Relaxed structures: AlB5N6

In AlB5N6, every Al atom was replaced by Sc, Ga or In. Each began in the structure of AlB5N6, and the atoms and the lattice relaxed within its symmetry.

ScB5N6 (P-62m), unstable to distortion according to a learned potential, relaxed in r2SCAN+D3(BJ) (VASP):
{"group": "P-62m", "cell": {"a": 4.613, "c": 6.161}, "sites": [["B", "2c", "1/3", "2/3", 0], ["B", "3g", 0, 0.6656, 0.5], ["N", "3f", 0, 0.577, 0], ["N", "3g", 0, 0.3312, 0.5], ["Sc", "1a", 0, 0, 0]]}

ScB5N6 (P-62m), unstable to distortion according to a learned potential, relaxed in rev-vdW-DF2 (VASP):
{"group": "P-62m", "cell": {"a": 4.633, "c": 6.094}, "sites": [["B", "2c", "1/3", "2/3", 0], ["B", "3g", 0, 0.6657, 0.5], ["N", "3f", 0, 0.578, 0], ["N", "3g", 0, 0.3311, 0.5], ["Sc", "1a", 0, 0, 0]]}

GaB5N6 (P-62m), unstable to distortion according to a learned potential, relaxed in rev-vdW-DF2 (VASP):
{"group": "P-62m", "cell": {"a": 4.552, "c": 6.446}, "sites": [["B", "2c", "1/3", "2/3", 0], ["B", "3g", 0, 0.6663, 0.5], ["Ga", "1a", 0, 0, 0], ["N", "3f", 0, 0.6124, 0], ["N", "3g", 0, 0.3327, 0.5]]}

InB5N6 (P-62m), unstable to distortion according to a learned potential, relaxed in r2SCAN+D3(BJ) (VASP):
{"group": "P-62m", "cell": {"a": 4.638, "c": 6.413}, "sites": [["B", "2c", "1/3", "2/3", 0], ["B", "3g", 0, 0.6661, 0.5], ["In", "1a", 0, 0, 0], ["N", "3f", 0, 0.5829, 0], ["N", "3g", 0, 0.3322, 0.5]]}

InB5N6 (P-62m), unstable to distortion according to a learned potential, relaxed in rev-vdW-DF2 (VASP):
{"group": "P-62m", "cell": {"a": 4.658, "c": 6.393}, "sites": [["B", "2c", "1/3", "2/3", 0], ["B", "3g", 0, 0.6661, 0.5], ["In", "1a", 0, 0, 0], ["N", "3f", 0, 0.5831, 0], ["N", "3g", 0, 0.3322, 0.5]]}

ScB5N6 (P-62m), held on the lattice of AlB5N6, relaxed in r2SCAN+D3(BJ) (VASP):
{"group": "P-62m", "cell": {"a": 4.513, "c": 6.44}, "sites": [["B", "2c", "1/3", "2/3", 0], ["B", "3g", 0, 0.6657, 0.5], ["N", "3f", 0, 0.5759, 0], ["N", "3g", 0, 0.3319, 0.5], ["Sc", "1a", 0, 0, 0]]}

ScB5N6 (P-62m), held on the lattice of AlB5N6, relaxed in rev-vdW-DF2 (VASP):
{"group": "P-62m", "cell": {"a": 4.536, "c": 6.41}, "sites": [["B", "2c", "1/3", "2/3", 0], ["B", "3g", 0, 0.6658, 0.5], ["N", "3f", 0, 0.577, 0], ["N", "3g", 0, 0.3319, 0.5], ["Sc", "1a", 0, 0, 0]]}
